Relaxed structures: Ru3Ni5

In Ru3Ni5, every Ni atom was replaced by Mn, Co or Pt. Each began in the structure of Ru3Ni5, and the atoms and the lattice relaxed within its symmetry.

Ru3Ni5 (Cmmm), relaxed in r2SCAN (VASP):
{"group": "Cmmm", "cell": {"a": 7.202, "b": 7.218, "c": 3.6}, "sites": [["Ni", "2b", 0, 0.5, 0], ["Ni", "4e", 0.25, 0.25, 0], ["Ni", "4j", 0, 0.2534, 0.5], ["Ru", "2a", 0, 0, 0], ["Ru", "4h", 0.2488, 0.5, 0.5]]}

Ru3Co5 (Cmmm), spin-polarized, relaxed in PBEsol (VASP):
{"group": "Cmmm", "cell": {"a": 7.105, "b": 7.141, "c": 3.573}, "sites": [["Co", "2b", 0, 0.5, 0], ["Co", "4e", 0.25, 0.25, 0], ["Co", "4h", 0.2484, 0.5, 0.5], ["Ru", "2a", 0, 0, 0], ["Ru", "4j", 0, 0.2569, 0.5]]}

Ru3Pt5 (Cmmm), relaxed in PBEsol (VASP):
{"group": "Cmmm", "cell": {"a": 7.704, "b": 7.756, "c": 3.842}, "sites": [["Pt", "2b", 0, 0.5, 0], ["Pt", "4e", 0.25, 0.25, 0], ["Pt", "4j", 0, 0.2451, 0.5], ["Ru", "2a", 0, 0, 0], ["Ru", "4h", 0.245, 0, 0.5]]}

Ru3Pt5 (Cmmm), held on the lattice of Ru3Ni5, relaxed in r2SCAN (VASP):
{"group": "Cmmm", "cell": {"a": 7.202, "b": 7.218, "c": 3.599}, "sites": [["Pt", "2b", 0, 0.5, 0], ["Pt", "4e", 0.25, 0.25, 0], ["Pt", "4j", 0, 0.2466, 0.5], ["Ru", "2a", 0, 0, 0], ["Ru", "4h", 0.2468, 0, 0.5]]}

Ru3Pt5 (Cmmm), held on the lattice of Ru3Ni5, relaxed in PBEsol (VASP):
{"group": "Cmmm", "cell": {"a": 7.171, "b": 7.193, "c": 3.581}, "sites": [["Pt", "2b", 0, 0.5, 0], ["Pt", "4e", 0.25, 0.25, 0], ["Pt", "4j", 0, 0.2465, 0.5], ["Ru", "2a", 0, 0, 0], ["Ru", "4h", 0.247, 0, 0.5]]}
